AgAuSc2O4 (P-6m2)

This crystal was built from AgAuIn2O4 (P-6m2; itself made from AgAlO2 by substitution) by replacing In by Sc.

How was it computed?
Structure relaxed by PBEsol in our DFT code. Also run on that structure: the hybrid HSE06 (our DFT code) and LAK (VASP). Relaxed separately: the machine-learned potential MACE-MPA-0.

Computing times, on virtual CPUs of a shared Intel Xeon (Granite Rapids) server
Method | k-points | One run
PBEsol (our DFT code) | 14×14×3 | 57 s on 1 CPU
LAK (VASP) | 14×14×3 | not given
HSE06 (our DFT code) | 8×8×2 | 2 min on 2 CPUs
MACE-MPA-0 | n/a | under 1 s on 1 CPU
One run is the wall time to compute the 8-atom cell from scratch, at fixed geometry with those k-points, plus any analysis of its bands, orbitals and charges, which differs between methods.

What does the calculation predict?
Property | Method and value
Band gap (eV) | PBEsol gives 1.58, HSE06 gives 2.72, LAK gives 2.09
Formation energy (eV/atom) | PBEsol gives −2.293, MACE-MPA-0 gives −2.364
Volume per atom (Å³) | PBEsol gives 13.53, MACE-MPA-0 gives 14.29
Bulk modulus (GPa) | PBEsol gives 144, MACE-MPA-0 gives 118
Harmonic-mean electron mass (m_e) | PBEsol gives 0.662
Harmonic-mean hole mass (m_e) | PBEsol gives 0.54
Shear modulus (GPa) | PBEsol gives 42, MACE-MPA-0 gives 36
Highest TO phonon at Γ (cm⁻¹) | PBEsol gives 681, MACE-MPA-0 gives 629

In PBEsol the gap is indirect; the valence edge is mainly Au d.

What is known of its stability?
At 0 K, PBEsol finds no imaginary vibration at the zone centre.

Where are the atoms?
The crystal is hexagonal (P-6m2). Its primitive cell in extended XYZ format, in Å:
8
Lattice="3.2032 0 0 -1.6016 2.774 0 0 0 12.1832" pbc="T T T"
O 0 1.849 2.029
O 1.602 0.925 8.142
O 0 1.849 10.154
O 1.602 0.925 4.041
Ag 1.602 0.925 6.092
Sc 0 0 9.155
Sc 0 0 3.028
Au 0 1.849 0

Sc has 6 O at 2.10 to 2.11 Å.